Relaxed structures: Sc4Pd2AuGa

In Sc4Pd2AuGa, one Ga atom in 4 was replaced by Zn or Sn. All runs used one cell of 32 atoms, in which the atoms and the lattice relaxed.

Sc4Pd2AuGa (R-3m), relaxed in PBEsol:
{"group": "R-3m", "cell": {"a": 4.665, "c": 23.019}, "sites": [["Au", "3a", 0, 0, 0], ["Ga", "3b", 0, 0, 0.5], ["Pd", "6c", 0, 0, 0.244], ["Sc", "6c", 0, 0, 0.124], ["Sc", "6c", 0, 0, 0.375]]}

Zn substituting for Ga in Sc4Pd2AuGa (R-3m), 1 in 4, relaxed in r2SCAN:
{"group": "R-3m", "cell": {"a": 9.405, "c": 23.199}, "sites": [["Au", "3a", 0, 0, 0], ["Au", "9e", 0, 0.5, 0], ["Ga", "9d", 0, 0.5, 0.5], ["Pd", "6c", 0, 0, 0.2433], ["Pd", "18h", 0.0004, 0.5002, 0.2442], ["Sc", "6c", 0, 0, 0.124], ["Sc", "6c", 0, 0, 0.3752], ["Sc", "18h", 0.0002, 0.5001, 0.375], ["Sc", "18h", 0.0015, 0.5007, 0.1242], ["Zn", "3b", 0, 0, 0.5]]}

Zn substituting for Ga in Sc4Pd2AuGa (R-3m), 1 in 4, relaxed in PBEsol:
{"group": "R-3m", "cell": {"a": 9.329, "c": 22.996}, "sites": [["Au", "3b", 0, 0, 0.5], ["Au", "9d", 0, 0.5, 0.5], ["Ga", "9e", 0, 0.5, 0], ["Pd", "6c", 0, 0, 0.2564], ["Pd", "18h", 0.0003, 0.5002, 0.2553], ["Sc", "6c", 0, 0, 0.1248], ["Sc", "6c", 0, 0, 0.3759], ["Sc", "18h", 0.0004, 0.5002, 0.875], ["Sc", "18h", 0.0015, 0.5007, 0.6243], ["Zn", "3a", 0, 0, 0]]}

Sn substituting for Ga in Sc4Pd2AuGa (R-3m), 1 in 4, relaxed in r2SCAN:
{"group": "R-3m", "cell": {"a": 9.448, "c": 23.297}, "sites": [["Au", "3a", 0, 0, 0], ["Au", "9e", 0, 0.5, 0], ["Ga", "9d", 0, 0.5, 0.5], ["Pd", "6c", 0, 0, 0.2446], ["Pd", "18h", 0.0025, 0.5013, 0.7573], ["Sc", "6c", 0, 0, 0.1238], ["Sc", "6c", 0, 0, 0.3715], ["Sc", "18h", 0.0025, 0.5012, 0.6251], ["Sc", "18h", 0.0079, 0.504, 0.8773], ["Sn", "3b", 0, 0, 0.5]]}

Sn substituting for Ga in Sc4Pd2AuGa (R-3m), 1 in 4, relaxed in PBEsol:
{"group": "R-3m", "cell": {"a": 9.368, "c": 23.098}, "sites": [["Au", "3b", 0, 0, 0.5], ["Au", "9d", 0, 0.5, 0.5], ["Ga", "9e", 0, 0.5, 0], ["Pd", "6c", 0, 0, 0.2552], ["Pd", "18h", 0.0021, 0.5011, 0.257], ["Sc", "6c", 0, 0, 0.1284], ["Sc", "6c", 0, 0, 0.3762], ["Sc", "18h", 0.0024, 0.5012, 0.1251], ["Sc", "18h", 0.0077, 0.5039, 0.3772], ["Sn", "3a", 0, 0, 0]]}
